Relaxed structures from a DFT study of Ca on C's site in SiC (F-43m)

They can include metastable forms and reference structures, such as a clean host or a free molecule. Learned potentials proposed many of the starting structures, and made any amorphous part.

A periodic cell (C71CaSi72, atomic moments summing to 0.9 μB), relaxed in r2SCAN:
144
Lattice="-8.7134 -6.535 6.535 -8.7134 -6.535 -6.535 8.7134 -6.535 6.535" pbc="T T T"
Si -6.039 -7.106 -3.788
C -7.671 -7.677 -3.217
C -5.4 -5.441 -3.245
Si -10.867 -8.707 -2.188
Si -6.522 -8.778 -2.116
Si -4.303 -6.568 -2.134
C -11.925 -9.794 -1.1
C -7.632 -9.835 -1.062
C -3.276 -9.799 -1.096
C -9.796 -7.62 -1.085
C -3.246 -5.443 -1.071
C -5.44 -7.637 -1.048
Si -10.864 -10.885 -0.009
Si -6.53 -10.908 0.013
Si -2.197 -10.882 -0.011
Si -8.714 -8.716 0.006
Si -4.351 -8.719 0.019
Si -0.01 -8.709 0.005
Si -6.534 -6.542 0.012
Si -2.164 -6.535 0.011
Si -4.361 -4.363 0.001
Si -2.195 -2.196 -0.006
Ca -15.412 -11.997 1.064
C -11.954 -11.983 1.088
C -7.625 -11.982 1.088
C -3.266 -11.982 1.088
C -9.797 -9.802 1.097
C -5.442 -9.809 1.094
C -1.138 -9.769 1.074
C -7.623 -7.63 1.093
C -3.271 -7.613 1.094
C 1.097 -7.63 1.08
C -5.45 -5.448 1.088
C -1.071 -5.447 1.088
C -3.271 -3.282 1.081
C 1.097 -3.265 1.095
C -1.141 -1.127 1.104
Si -10.864 -13.079 2.184
Si -6.53 -13.057 2.164
Si -2.197 -13.08 2.188
Si -13.007 -10.882 2.186
Si -8.707 -10.89 2.181
Si -4.353 -10.892 2.178
Si -0.13 -10.884 2.19
Si -10.881 -8.706 2.176
Si -6.531 -8.716 2.18
Si -2.193 -8.7 2.182
Si 2.173 -8.717 2.174
Si -8.706 -6.537 2.181
Si -4.36 -6.53 2.176
Si 0.008 -6.541 2.178
Si -2.167 -4.36 2.166
Si 2.179 -4.373 2.183
Si -0.011 -2.189 2.169
C -7.629 -14.132 3.24
C -3.249 -5.449 3.25
C -11.932 -14.171 3.276
C -3.276 -14.165 3.271
C -9.798 -11.975 3.268
C -5.442 -11.975 3.259
C -1.14 -11.998 3.303
C -11.967 -9.794 3.277
C -7.62 -9.801 3.268
C -3.271 -9.8 3.271
C 1.084 -9.813 3.257
C -9.797 -7.624 3.269
C -5.446 -7.62 3.271
C -1.082 -7.629 3.263
C 3.267 -7.631 3.261
C 1.089 -5.454 3.27
C -1.083 -3.275 3.26
C 3.273 -3.312 3.276
Si -6.515 -15.194 4.298
Si -2.166 -6.537 4.345
Si -4.311 -4.319 4.316
Si -10.867 -15.259 4.365
Si -8.712 -13.065 4.354
Si -0.01 -13.063 4.365
Si -4.35 -13.048 4.351
Si -10.878 -10.892 4.364
Si -6.531 -10.891 4.354
Si -2.193 -10.889 4.372
Si 2.172 -10.895 4.355
Si -8.71 -8.709 4.361
Si -4.362 -8.715 4.355
Si 0.004 -8.719 4.351
Si 4.351 -8.715 4.356
Si -6.539 -6.534 4.356
Si 2.182 -6.54 4.357
Si -0.002 -4.367 4.356
Si 4.364 -4.38 4.36
C -7.674 -16.292 5.393
C -5.439 -14.111 5.434
C -7.625 -11.975 5.441
C 1.098 -11.988 5.44
C -9.796 -9.8 5.448
C -1.083 -9.806 5.442
C 3.267 -9.81 5.44
C -3.251 -7.638 5.434
C 1.093 -7.627 5.444
C 5.441 -7.631 5.44
C -5.397 -5.458 5.42
C -1.085 -5.456 5.443
C -9.796 -14.155 5.45
C -3.269 -11.975 5.457
C -5.446 -9.798 5.45
C -7.63 -7.613 5.459
C 3.271 -5.454 5.45
Si -6.03 -16.851 5.96
Si -4.311 -15.211 6.496
Si -6.534 -13.057 6.527
Si -2.166 -13.06 6.535
Si -8.707 -10.89 6.533
Si -4.361 -10.898 6.539
Si 0.007 -10.893 6.53
Si -6.54 -8.716 6.537
Si -2.165 -8.724 6.533
Si 2.182 -8.714 6.531
Si -4.288 -6.549 6.522
Si 0.007 -6.54 6.531
Si 4.36 -6.537 6.533
Si 8.566 -6.55 6.516
C -5.4 -16.319 7.635
C -3.25 -14.143 7.623
C -5.453 -11.982 7.623
C -1.07 -11.983 7.623
C -3.246 -9.826 7.62
C 1.089 -9.801 7.617
C -5.396 -7.652 7.619
C -1.084 -7.629 7.616
C 3.271 -7.619 7.615
Si -4.361 -13.07 8.705
Si -2.165 -10.907 8.71
Si 2.181 -10.887 8.698
Si -4.303 -8.762 8.744
Si 0.001 -8.714 8.707
Si 4.362 -8.71 8.69
C 3.274 -9.792 9.75
C -3.273 -11.989 9.787
C 1.097 -11.977 9.806
C -1.084 -9.809 9.795
Si -2.197 -13.077 10.872
Si -0.01 -10.9 10.882
C -1.146 -11.967 11.94

A periodic cell (C71CaSi72, charge +2), relaxed in r2SCAN:
144
Lattice="-8.7134 -6.535 6.535 -8.7134 -6.535 -6.535 8.7134 -6.535 6.535" pbc="T T T"
C -9.856 -7.652 -5.417
Si -6.051 -7.102 -3.797
C -5.383 -5.462 -3.25
C -7.661 -7.683 -3.209
Si -10.87 -8.704 -2.19
Si -6.531 -8.793 -2.099
Si -4.279 -6.561 -2.125
C -11.934 -9.794 -1.099
C -7.637 -9.838 -1.057
C -3.287 -9.794 -1.099
C -9.798 -7.621 -1.086
C -5.439 -7.633 -1.064
C -3.236 -5.438 -1.068
Si -0.203 -13.057 0.012
Si -10.855 -10.885 -0.008
Si -6.532 -10.909 0.015
Si -2.226 -10.876 -0.018
Si -8.713 -8.713 0.009
Si -4.357 -8.719 0.017
Si -0.007 -8.697 0.001
Si -6.533 -6.539 0.01
Si -2.162 -6.535 0.014
Si -4.361 -4.363 -0.002
Si -2.202 -2.196 -0.004
Ca -15.361 -11.985 1.088
C -11.942 -11.983 1.088
C -7.626 -11.982 1.088
C -3.276 -11.981 1.088
C -9.794 -9.798 1.098
C -5.448 -9.805 1.097
C -1.142 -9.777 1.057
C -7.62 -7.626 1.094
C -3.275 -7.615 1.092
C 1.098 -7.632 1.079
C -5.448 -5.446 1.088
C -1.068 -5.447 1.088
C -3.276 -3.279 1.084
C 1.098 -3.261 1.098
Si -10.855 -13.079 2.183
Si -6.532 -13.055 2.161
Si -2.225 -13.087 2.194
Si -12.98 -10.884 2.185
Si -8.704 -10.881 2.189
Si -4.362 -10.889 2.181
Si -0.201 -10.907 2.163
Si -10.869 -8.703 2.184
Si -6.532 -8.707 2.187
Si -2.202 -8.698 2.18
Si 2.18 -8.72 2.152
Si -8.702 -6.533 2.181
Si -4.361 -6.53 2.177
Si 0.012 -6.539 2.175
Si -2.162 -4.359 2.161
Si 2.179 -4.371 2.181
Si -0.008 -2.196 2.175
C -7.637 -14.126 3.233
C 1.09 -9.889 3.18
C -3.237 -5.455 3.243
C -11.933 -14.17 3.275
C -3.287 -14.169 3.275
C -9.794 -11.972 3.271
C -5.448 -11.973 3.264
C -1.142 -12.013 3.293
C -11.96 -9.791 3.279
C -7.619 -9.779 3.291
C -3.273 -9.8 3.27
C -9.791 -7.612 3.279
C -5.449 -7.611 3.284
C -1.077 -7.639 3.252
C 3.263 -7.643 3.253
C 1.091 -5.452 3.267
C -1.084 -3.272 3.261
C 3.274 -3.293 3.271
Si -6.531 -15.169 4.277
Si 2.179 -10.918 4.349
Si 0 -8.744 4.326
Si -2.156 -6.543 4.344
Si 2.181 -6.544 4.348
Si -4.28 -4.332 4.3
Si -10.87 -15.26 4.366
Si -8.713 -13.06 4.358
Si -4.356 -13.052 4.352
Si -0.007 -13.068 4.374
Si -10.869 -10.886 4.366
Si -6.532 -10.884 4.363
Si -2.202 -10.891 4.373
Si -8.713 -8.686 4.384
Si -4.362 -8.712 4.358
Si 4.351 -8.716 4.353
Si -6.534 -6.511 4.362
Si 0 -4.369 4.353
Si 4.357 -4.376 4.36
C -9.857 -18.486 5.418
C -7.661 -16.281 5.385
C -9.797 -14.157 5.449
C -5.439 -14.135 5.441
C -7.621 -11.976 5.444
C 1.099 -11.991 5.437
C -1.078 -9.816 5.432
C 3.263 -9.816 5.426
C -3.246 -7.638 5.431
C 1.094 -7.649 5.42
C 5.441 -7.628 5.441
C -1.081 -5.457 5.44
C 3.265 -5.455 5.447
C -5.384 -5.431 5.426
C -3.273 -11.979 5.454
C -9.791 -9.79 5.459
C -5.45 -9.786 5.458
C -7.624 -7.539 5.531
Si -6.051 -16.861 5.973
Si -4.281 -15.194 6.511
Si -6.534 -13.058 6.53
Si -2.161 -13.054 6.536
Si -8.701 -10.89 6.536
Si -4.362 -10.895 6.538
Si 0.011 -10.896 6.53
Si -2.156 -8.726 6.527
Si 2.181 -8.721 6.523
Si -4.266 -6.545 6.525
Si 0.009 -6.547 6.522
Si 4.351 -6.539 6.53
Si -6.534 -8.709 6.559
C -5.382 -16.32 7.612
C -3.238 -14.134 7.633
C -5.449 -11.982 7.623
C -1.067 -11.982 7.623
C -3.238 -9.829 7.614
C 1.093 -9.802 7.617
C -5.381 -7.645 7.634
C -1.08 -7.631 7.612
C 3.264 -7.624 7.613
Si -4.362 -13.068 8.708
Si -2.161 -10.91 8.711
Si 2.179 -10.889 8.701
Si -4.28 -8.77 8.735
Si 0 -8.716 8.702
Si 4.356 -8.709 8.694
C -3.274 -11.984 9.793
C 1.098 -11.973 9.809
C -1.085 -9.808 9.797
C 3.274 -9.795 9.774
Si -2.202 -13.073 10.873
Si -0.008 -10.896 10.872

A periodic cell (C71CaSi72, charge +4), relaxed in r2SCAN:
144
Lattice="-8.7134 -6.535 6.535 -8.7134 -6.535 -6.535 8.7134 -6.535 6.535" pbc="T T T"
Si -6.319 -6.552 -4.344
C -7.638 -7.536 -3.355
C -9.8 -9.782 -3.284
C -5.459 -9.786 -3.282
C -5.394 -5.412 -3.24
Si -8.718 -10.881 -2.188
Si -4.385 -10.879 -2.188
Si -10.886 -8.71 -2.182
Si -6.539 -8.688 -2.203
Si -4.329 -6.537 -2.161
C -9.8 -11.974 -1.094
C -5.455 -11.971 -1.097
C -11.978 -9.797 -1.096
C -7.631 -9.779 -1.114
C -3.285 -9.792 -1.1
C -9.8 -7.609 -1.11
C -5.46 -7.609 -1.106
C -3.257 -5.442 -1.081
Si -8.719 -13.049 0.017
Si -10.889 -10.886 -0.007
Si -6.548 -10.88 -0.013
Si -2.278 -10.888 -0.003
Si -8.716 -8.705 -0.012
Si -4.386 -8.704 -0.015
Si 0.001 -8.705 0.025
Si -6.546 -6.534 -0.002
Si -2.171 -6.529 -0.003
Si -4.377 -4.375 -0.002
Si -2.28 -2.255 -0.014
C -9.798 -14.161 1.093
C -5.454 -14.164 1.097
C -11.972 -11.98 1.087
C -7.622 -11.98 1.088
C -3.311 -11.98 1.087
Ca 0.149 -11.961 1.097
C -9.8 -9.799 1.08
C -5.455 -9.796 1.077
C -1.143 -9.783 1.12
C -7.631 -7.624 1.084
C -3.308 -7.592 1.065
C 1.084 -7.627 1.094
C -5.468 -5.444 1.087
C -1.087 -5.445 1.086
C -3.304 -3.295 1.108
C 1.085 -3.264 1.081
C -1.137 -1.101 1.059
Si -8.716 -15.255 2.186
Si -4.385 -15.256 2.189
Si -10.888 -13.073 2.18
Si -6.547 -13.08 2.187
Si -2.276 -13.069 2.179
Si -13.025 -10.877 2.189
Si -8.718 -10.909 2.158
Si -4.4 -10.886 2.18
Si -10.897 -8.721 2.162
Si -6.535 -8.708 2.161
Si 2.187 -8.687 2.169
Si -2.286 -8.631 2.184
Si -8.708 -6.532 2.167
Si -4.378 -6.513 2.175
Si 0.005 -6.524 2.173
Si -2.17 -4.361 2.177
Si 2.168 -4.357 2.178
Si 0.003 -2.183 2.151
Si -0.495 -10.303 2.765
C -7.602 -9.839 3.229
C -9.8 -16.351 3.284
C -11.977 -14.162 3.269
C -7.631 -14.181 3.288
C -3.284 -14.166 3.274
C -9.799 -11.986 3.267
C -5.455 -11.989 3.271
C -1.144 -11.947 3.284
C -11.965 -9.793 3.274
C -3.299 -9.795 3.272
C 1.112 -9.75 3.316
C -9.807 -7.625 3.266
C -5.449 -7.622 3.26
C -1.092 -7.627 3.266
C 3.263 -7.62 3.265
C -3.257 -5.447 3.254
C 1.081 -5.442 3.267
Si -10.897 -10.904 4.344
Si -8.71 -8.811 4.255
Si 4.335 -8.728 4.341
Si -6.525 -6.527 4.327
Si 2.18 -6.519 4.35
Si -4.329 -4.353 4.335
Si -6.538 -15.271 4.379
Si -10.886 -15.249 4.356
Si -8.716 -13.078 4.362
Si -4.385 -13.081 4.362
Si 0.001 -13.043 4.361
Si -6.533 -10.906 4.36
Si -2.287 -10.882 4.436
Si 2.187 -10.898 4.379
Si -4.378 -8.698 4.369
Si -2.184 -6.521 4.364
Si 0.007 -8.611 4.457
C -7.631 -11.982 5.443
C 1.084 -11.973 5.44
C -9.806 -9.8 5.442
C -5.45 -9.805 5.445
C -1.093 -9.8 5.441
C 3.263 -9.803 5.448
C -7.598 -7.676 5.39
C -3.252 -7.632 5.435
C 5.414 -7.631 5.437
C -5.394 -5.479 5.413
C -7.638 -16.423 5.532
C -9.8 -14.176 5.457
C -5.459 -14.173 5.457
C -3.307 -12.001 5.474
C 1.112 -7.585 5.483
Si -9.187 -7.105 5.965
Si -6.317 -17.409 6.515
Si -4.33 -15.227 6.529
Si -6.546 -13.069 6.533
Si -2.17 -13.069 6.538
Si -8.708 -10.901 6.536
Si 0.005 -10.895 6.543
Si -6.526 -8.739 6.54
Si -2.184 -8.703 6.547
Si 2.181 -8.717 6.549
Si -4.311 -6.547 6.52
Si 4.314 -6.539 6.528
Si -4.378 -10.891 6.554
C -3.257 -14.146 7.624
C -5.466 -11.98 7.622
C -1.086 -11.98 7.623
C -3.256 -9.814 7.62
C 1.081 -9.801 7.624
C -5.393 -7.654 7.588
C -5.394 -16.306 7.655
Si -4.377 -13.069 8.693
Si -2.171 -10.892 8.707
Si 2.167 -10.89 8.71
Si -4.328 -8.733 8.715
C -3.305 -11.96 9.774
C 1.084 -11.986 9.805
C 3.253 -9.816 9.815
Si -2.282 -13.081 10.813
Si 0.002 -10.916 10.884
C -1.138 -12.011 11.966

A periodic cell (C71CaSi72, charge +1, atomic moments summing to 0.4 μB), relaxed in r2SCAN:
144
Lattice="-8.7134 -6.535 6.535 -8.7134 -6.535 -6.535 8.7134 -6.535 6.535" pbc="T T T"
Si -6.029 -7.114 -3.78
C -7.671 -7.673 -3.218
C -5.385 -5.445 -3.249
Si -10.869 -8.705 -2.189
Si -6.52 -8.777 -2.115
Si -4.296 -6.572 -2.134
C -11.924 -9.793 -1.1
C -7.633 -9.833 -1.063
C -3.29 -9.794 -1.099
C -9.799 -7.619 -1.086
C -3.242 -5.442 -1.071
C -5.441 -7.633 -1.046
Si -0.207 -13.059 0.009
Si -10.857 -10.884 -0.009
Si -6.534 -10.906 0.012
Si -2.228 -10.875 -0.018
Si -8.713 -8.713 0.006
Si -4.36 -8.715 0.021
Si -0.008 -8.703 -0.001
Si -6.533 -6.542 0.014
Si -2.164 -6.534 0.012
Si -4.361 -4.366 -0.003
Si -2.203 -2.197 -0.007
Ca -15.358 -11.982 1.088
C -11.945 -11.982 1.088
C -7.628 -11.982 1.087
C -3.279 -11.981 1.088
C -9.793 -9.798 1.099
C -5.449 -9.807 1.098
C -1.147 -9.777 1.06
C -7.625 -7.626 1.095
C -3.273 -7.614 1.094
C 1.096 -7.632 1.078
C -5.45 -5.446 1.088
C -1.07 -5.446 1.088
C -3.274 -3.278 1.081
C 1.096 -3.26 1.098
C -1.147 -1.116 1.116
Si -10.856 -13.079 2.184
Si -6.535 -13.056 2.164
Si -2.228 -13.087 2.195
Si -12.984 -10.879 2.189
Si -8.706 -10.882 2.189
Si -4.365 -10.89 2.181
Si -0.206 -10.904 2.167
Si -10.873 -8.702 2.18
Si -6.533 -8.707 2.185
Si -2.204 -8.696 2.182
Si 2.182 -8.722 2.15
Si -8.704 -6.533 2.182
Si -4.361 -6.527 2.178
Si 0.009 -6.539 2.174
Si -2.165 -4.359 2.163
Si 2.179 -4.372 2.183
Si -0.009 -2.191 2.176
C -7.633 -14.131 3.239
C 1.086 -9.886 3.183
C -3.243 -5.45 3.246
C -11.925 -14.17 3.275
C -3.29 -14.169 3.275
C -9.794 -11.972 3.271
C -5.449 -11.973 3.263
C -1.147 -12.01 3.294
C -11.958 -9.789 3.281
C -7.619 -9.779 3.29
C -3.275 -9.8 3.271
C -9.793 -7.614 3.279
C -5.451 -7.613 3.28
C -1.079 -7.637 3.254
C 3.262 -7.641 3.255
C 1.088 -5.454 3.267
C -1.085 -3.272 3.259
C 3.272 -3.311 3.273
Si -6.52 -15.187 4.293
Si 2.181 -10.917 4.349
Si -0.001 -8.743 4.327
Si -2.16 -6.538 4.342
Si 2.179 -6.543 4.347
Si -4.298 -4.32 4.311
Si -10.87 -15.258 4.365
Si -8.712 -13.063 4.357
Si -0.008 -13.07 4.37
Si -4.359 -13.048 4.353
Si -10.873 -10.89 4.368
Si -6.533 -10.885 4.363
Si -2.204 -10.889 4.375
Si -8.714 -8.686 4.383
Si -4.364 -8.711 4.358
Si 4.349 -8.717 4.353
Si -6.533 -6.512 4.362
Si 0 -4.365 4.354
Si 4.354 -4.379 4.357
C -7.671 -16.291 5.393
C -5.44 -14.117 5.438
C -7.625 -11.974 5.444
C 1.097 -11.991 5.438
C -1.08 -9.815 5.433
C 3.262 -9.814 5.43
C -3.245 -7.64 5.43
C 1.093 -7.649 5.421
C 5.437 -7.628 5.441
C -1.081 -5.457 5.439
C 3.263 -5.456 5.447
C -5.386 -5.449 5.425
C -9.798 -14.157 5.451
C -3.273 -11.976 5.455
C -9.792 -9.79 5.456
C -5.451 -9.788 5.456
C -7.628 -7.542 5.527
Si -6.028 -16.848 5.955
Si -4.297 -15.204 6.499
Si -6.534 -13.056 6.527
Si -2.164 -13.056 6.536
Si -8.704 -10.888 6.536
Si -4.362 -10.893 6.542
Si 0.009 -10.896 6.529
Si -2.16 -8.727 6.531
Si 2.179 -8.721 6.526
Si -4.271 -6.55 6.521
Si 0.006 -6.546 6.522
Si 4.348 -6.538 6.53
Si -6.532 -8.707 6.559
C -5.384 -16.32 7.624
C -3.243 -14.138 7.627
C -5.452 -11.982 7.623
C -1.069 -11.982 7.623
C -3.243 -9.826 7.619
C 1.088 -9.802 7.615
C -5.384 -7.644 7.622
C -1.08 -7.631 7.612
C 3.263 -7.621 7.612
Si -4.362 -13.071 8.704
Si -2.164 -10.908 8.71
Si 2.18 -10.886 8.697
Si -4.296 -8.761 8.747
Si 0 -8.716 8.706
Si 4.353 -8.712 8.689
C -3.275 -11.987 9.791
C 1.097 -11.973 9.809
C -1.086 -9.81 9.797
C 3.272 -9.794 9.756
Si -2.205 -13.075 10.87
Si -0.009 -10.893 10.876
C -1.149 -11.953 11.951

A periodic cell (C71CaSi72, charge +3, atomic moments summing to 0.5 μB), relaxed in r2SCAN:
144
Lattice="-8.7134 -6.535 6.535 -8.7134 -6.535 -6.535 8.7134 -6.535 6.535" pbc="T T T"
C -9.857 -7.651 -5.414
Si -6.057 -7.104 -3.79
C -7.656 -7.68 -3.21
C -5.389 -5.468 -3.249
Si -10.873 -8.701 -2.19
Si -6.537 -8.804 -2.086
Si -4.265 -6.551 -2.11
C -14.103 -11.958 -1.108
C -11.943 -9.795 -1.096
C -7.643 -9.839 -1.053
C -3.288 -9.793 -1.098
C -9.8 -7.621 -1.085
C -5.442 -7.628 -1.077
C -3.233 -5.431 -1.062
Si -0.209 -13.066 0.004
Si -10.854 -10.886 -0.005
Si -6.532 -10.909 0.019
Si -2.227 -10.876 -0.015
Si -8.715 -8.71 0.013
Si -4.356 -8.719 0.016
Si -0.009 -8.692 0.006
Si -6.538 -6.535 0.011
Si -2.161 -6.534 0.018
Si -4.363 -4.359 0.003
Si -2.205 -2.196 -0.003
C -14.102 -14.177 1.11
Ca -15.377 -11.982 1.087
C -11.941 -11.981 1.09
C -7.628 -11.981 1.089
C -3.278 -11.981 1.09
C -9.795 -9.797 1.1
C -5.449 -9.802 1.097
C -1.143 -9.775 1.058
C -7.62 -7.625 1.094
C -3.277 -7.614 1.091
C 1.094 -7.629 1.081
C -5.449 -5.445 1.089
C -1.069 -5.446 1.089
C -3.278 -3.278 1.088
C 1.094 -3.262 1.098
Si -10.853 -13.076 2.184
Si -6.532 -13.052 2.161
Si -2.227 -13.085 2.195
Si -12.976 -10.886 2.184
Si -8.704 -10.881 2.19
Si -4.362 -10.888 2.183
Si -0.207 -10.896 2.175
Si -10.867 -8.703 2.189
Si -6.533 -8.706 2.188
Si -2.205 -8.696 2.182
Si 2.176 -8.713 2.153
Si -8.704 -6.534 2.181
Si -4.363 -6.533 2.175
Si 0.01 -6.536 2.178
Si -2.161 -4.357 2.16
Si 2.175 -4.368 2.179
Si -0.011 -2.199 2.174
C -7.643 -14.123 3.232
C 1.095 -9.888 3.181
C -3.234 -5.46 3.24
C -11.944 -14.167 3.275
C -3.288 -14.168 3.277
C -9.795 -11.971 3.273
C -5.449 -11.974 3.268
C -1.143 -12.013 3.296
C -11.963 -9.792 3.279
C -7.619 -9.778 3.291
C -3.273 -9.799 3.272
C -9.791 -7.611 3.282
C -5.45 -7.61 3.286
C -1.078 -7.639 3.254
C 3.262 -7.642 3.254
C 1.092 -5.45 3.269
C -1.086 -3.271 3.265
C 3.271 -3.278 3.27
Si -6.537 -15.157 4.267
Si 0.001 -8.741 4.33
Si -2.154 -6.545 4.346
Si -4.266 -4.341 4.289
Si -10.873 -15.26 4.369
Si -8.715 -13.057 4.361
Si -4.355 -13.054 4.351
Si -0.01 -13.064 4.379
Si -10.867 -10.882 4.367
Si -6.533 -10.883 4.363
Si -2.204 -10.89 4.376
Si 2.175 -10.916 4.357
Si -8.712 -8.686 4.384
Si -4.364 -8.712 4.359
Si 4.35 -8.715 4.355
Si -6.538 -6.51 4.357
Si 2.18 -6.544 4.35
Si -0.002 -4.37 4.354
Si 4.358 -4.372 4.363
C -9.857 -18.483 5.418
C -7.657 -16.282 5.389
C -9.799 -14.156 5.449
C -5.442 -14.148 5.444
C -7.621 -11.976 5.445
C 1.095 -11.989 5.441
C -1.078 -9.816 5.433
C 3.263 -9.816 5.428
C -3.25 -7.635 5.435
C 1.093 -7.648 5.423
C 5.44 -7.627 5.442
C -1.083 -5.456 5.441
C 3.263 -5.453 5.446
C -3.277 -11.981 5.456
C -9.791 -9.788 5.46
C -5.451 -9.785 5.46
C -7.619 -7.538 5.534
Si -6.055 -16.855 5.967
Si -4.267 -15.18 6.521
Si -6.538 -13.059 6.535
Si -2.161 -13.052 6.537
Si -8.703 -10.89 6.536
Si -4.364 -10.896 6.537
Si 0.009 -10.893 6.534
Si -2.155 -8.724 6.526
Si 2.18 -8.72 6.525
Si -4.263 -6.54 6.529
Si 0.009 -6.546 6.524
Si 4.351 -6.538 6.531
Si -6.537 -8.714 6.561
C -5.388 -16.32 7.604
C -3.235 -14.131 7.641
C -5.45 -11.981 7.624
C -1.069 -11.981 7.625
C -3.235 -9.83 7.609
C 1.093 -9.802 7.62
C -1.082 -7.63 7.614
C 3.264 -7.624 7.616
Si -4.364 -13.066 8.713
Si -2.161 -10.91 8.713
Si 2.175 -10.892 8.703
Si -4.267 -8.782 8.729
Si -0.002 -8.717 8.701
Si 4.357 -8.707 8.698
C -3.277 -11.981 9.794
C 1.095 -11.973 9.808
C -1.087 -9.805 9.799
C 3.271 -9.798 9.79
Si -2.205 -13.072 10.874
Si -0.01 -10.898 10.87

A periodic cell (C71CaSi72, charge +4), relaxed in r2SCAN:
144
Lattice="-8.7134 -6.535 6.535 -8.7134 -6.535 -6.535 8.7134 -6.535 6.535" pbc="T T T"
Si -6.055 -7.125 -3.772
C -5.45 -9.801 -3.266
C -5.402 -5.483 -3.251
C -7.656 -7.682 -3.213
Si -10.878 -8.702 -2.192
Si -6.549 -8.819 -2.075
Si -4.26 -6.548 -2.096
C -14.117 -11.951 -1.102
C -11.958 -9.799 -1.096
C -3.29 -9.797 -1.097
C -9.806 -7.626 -1.084
C -5.45 -7.63 -1.091
C -3.237 -5.429 -1.06
C -7.654 -9.844 -1.049
Si -10.858 -10.89 -0.004
Si -6.537 -10.915 0.02
Si -2.23 -10.882 -0.013
Si -8.723 -8.712 0.017
Si -4.358 -8.727 0.014
Si -0.018 -8.69 0.008
Si -6.548 -6.538 0.012
Si -2.166 -6.537 0.021
Si -4.373 -4.361 0.005
Si -2.215 -2.202 -0.005
C -14.115 -14.178 1.121
Ca -15.404 -11.992 1.094
C -11.946 -11.984 1.09
C -7.634 -11.984 1.09
C -3.283 -11.985 1.089
C -9.802 -9.802 1.099
C -5.456 -9.803 1.096
C -1.149 -9.775 1.058
C -7.625 -7.63 1.094
C -3.287 -7.616 1.088
C 1.085 -7.63 1.084
C -5.457 -5.449 1.089
C -1.078 -5.448 1.089
C -3.288 -3.282 1.09
C 1.086 -3.268 1.096
C -1.149 -1.123 1.121
Si -10.857 -13.077 2.185
Si -6.537 -13.054 2.159
Si -2.231 -13.087 2.192
Si -12.978 -10.893 2.184
Si -8.709 -10.885 2.19
Si -4.368 -10.892 2.182
Si -0.219 -10.88 2.192
Si -10.871 -8.709 2.19
Si -6.54 -8.711 2.189
Si -2.215 -8.695 2.184
Si 2.168 -8.709 2.154
Si -8.711 -6.54 2.178
Si -4.372 -6.537 2.174
Si 0 -6.535 2.18
Si -2.167 -4.359 2.158
Si 2.167 -4.37 2.176
Si -0.017 -2.208 2.171
C -7.654 -14.124 3.23
C 1.096 -9.893 3.182
C -3.238 -5.468 3.239
C -11.958 -14.169 3.276
C -3.29 -14.171 3.277
C -9.801 -11.975 3.274
C -5.456 -11.979 3.271
C -1.148 -12.017 3.298
C -11.971 -9.796 3.279
C -7.625 -9.784 3.291
C -3.28 -9.802 3.272
C -9.797 -7.614 3.282
C -5.456 -7.613 3.285
C -1.084 -7.641 3.256
C 3.256 -7.644 3.254
C 1.088 -5.451 3.268
C -1.093 -3.275 3.267
Si -6.547 -15.151 4.255
Si -4.358 -13.06 4.347
Si -0.004 -8.739 4.334
Si -6.543 -6.511 4.349
Si -2.159 -6.548 4.349
Si 2.172 -6.546 4.35
Si -4.262 -4.349 4.277
Si -10.878 -15.266 4.372
Si -8.722 -13.057 4.362
Si -0.017 -13.066 4.383
Si -10.871 -10.883 4.366
Si -6.54 -10.887 4.364
Si -2.214 -10.891 4.378
Si 2.169 -10.923 4.365
Si -8.717 -8.693 4.38
Si -4.372 -8.715 4.359
Si 4.341 -8.719 4.355
Si -0.009 -4.375 4.352
Si 4.355 -4.373 4.367
C -7.658 -16.285 5.391
C -9.806 -14.158 5.447
C -5.451 -14.165 5.445
C -7.625 -11.981 5.446
C 1.086 -11.992 5.445
C -1.084 -9.819 5.432
C 3.256 -9.82 5.429
C -3.258 -7.637 5.436
C 1.087 -7.649 5.423
C 5.432 -7.631 5.442
C -1.088 -5.457 5.44
C 3.256 -5.454 5.442
C -3.286 -11.986 5.458
C -9.797 -9.79 5.458
C -5.457 -9.789 5.46
C -7.616 -7.539 5.533
Si -6.065 -16.85 5.96
Si -4.261 -15.173 6.525
Si -6.548 -13.063 6.539
Si -2.166 -13.054 6.536
Si -8.712 -10.896 6.534
Si -4.372 -10.9 6.535
Si 0.001 -10.894 6.537
Si -2.158 -8.724 6.524
Si 2.172 -8.723 6.525
Si 8.493 -6.552 6.521
Si -4.263 -6.542 6.533
Si 0.004 -6.548 6.525
Si 4.344 -6.541 6.531
Si -6.543 -8.724 6.561
C -5.405 -16.327 7.595
C -3.239 -14.134 7.645
C -5.456 -11.984 7.624
C -1.076 -11.985 7.625
C -3.237 -9.836 7.604
C 1.087 -9.804 7.621
C -1.089 -7.631 7.615
C 3.256 -7.63 7.618
Si -4.373 -13.068 8.714
Si -2.165 -10.915 8.713
Si 2.166 -10.896 8.701
Si -4.258 -8.796 8.722
Si -0.01 -8.72 8.697
Si 4.355 -8.706 8.699
C -3.287 -11.982 9.791
C 1.087 -11.977 9.805
C -1.093 -9.806 9.798
C 3.263 -9.803 9.803
Si -2.215 -13.077 10.871
Si -0.017 -10.903 10.865
C -1.149 -11.952 11.949
